Crystal record: VW3O8 (Pmmn)

This crystal was modelled from VO2 (P42/mnm) by replacing 75% of the V by W in an ordered pattern, then rearranging the W and V atoms into a pattern of space group Pmmn.

VASP relaxed the cell in r2SCAN, with PBE PAW potentials (O, V_sv, W_sv), a 520 eV cutoff, Gaussian smearing of 0.1 eV.

Computing times, on virtual CPUs of a shared Intel Xeon server
Method | k-points | One run
r2SCAN (VASP) | 5×4×4 | not given
r2SCAN (GPAW) | 5×4×4 | 38 min on 8 CPUs
HSE06 (VASP) | 3×3×3 | not given
PBEsol+DMFT (w2dynamics) | 6×6×6 | not given
One run is the wall time to compute the 24-atom cell from scratch, at fixed geometry with those k-points, plus any analysis of its bands, orbitals and charges, which differs between methods. DMFT's k-points and times are for primitive cells, which can have fewer atoms, and one run covers its bands and all the iterations of its loop.

The density of states is a broadened average over interpolated bands, and can be 20% or more from the value at the Fermi level itself. In r2SCAN another ordering, of space group Immm, lies 3 meV/atom lower.

The crystal is orthorhombic (Pmmn). Its primitive cell in extended XYZ format, in Å:
24
Lattice="0 0 -5.5688 0 6.843 0 6.8144 0 0" pbc="T T T"
O 3.407 5.293 -2.756
O 0 2.012 -5.554
O 0 1.871 -2.813
O 3.407 5.433 -0.015
O 3.407 1.55 -2.756
O 0 4.831 -5.554
O 3.407 1.41 -0.015
O 0 4.972 -2.813
O 4.797 3.422 -4.148
O 1.389 0 -1.421
O 4.897 3.422 -1.349
O 1.49 0 -4.22
O 5.425 0 -1.421
O 2.018 3.422 -4.148
O 5.325 0 -4.22
O 1.917 3.422 -1.349
W 0 0 -5.507
W 3.407 3.422 -0.062
W 3.407 0 -1.514
W 0 3.422 -4.054
W 0 3.422 -1.562
W 3.407 0 -4.007
V 3.407 3.422 -2.587
V 0 0 -2.982

Property | r2SCAN
Formation energy (eV/atom) | −2.231
Volume per atom (Å³) | 10.82
Density of states within 0.4 eV of E_F (states/eV per atom) | 0.34

It has no band gap in r2SCAN, and the states at the Fermi level are mainly W d and V d. The machine-learned potential PET-OMat-S has no result, as it relaxes the crystal to another structure. Dynamical mean-field theory (PBEsol+DMFT in w2dynamics; U = 5.8 eV and J = 0.64 eV on V d; a static U of 8 eV on O p) describes the paramagnet at 600 K. Such results depend on U and J, and some true Mott insulators stay metals. The paramagnet is a Fermi liquid. It has a mass enhancement of 1.4 and no large unscreened d moment.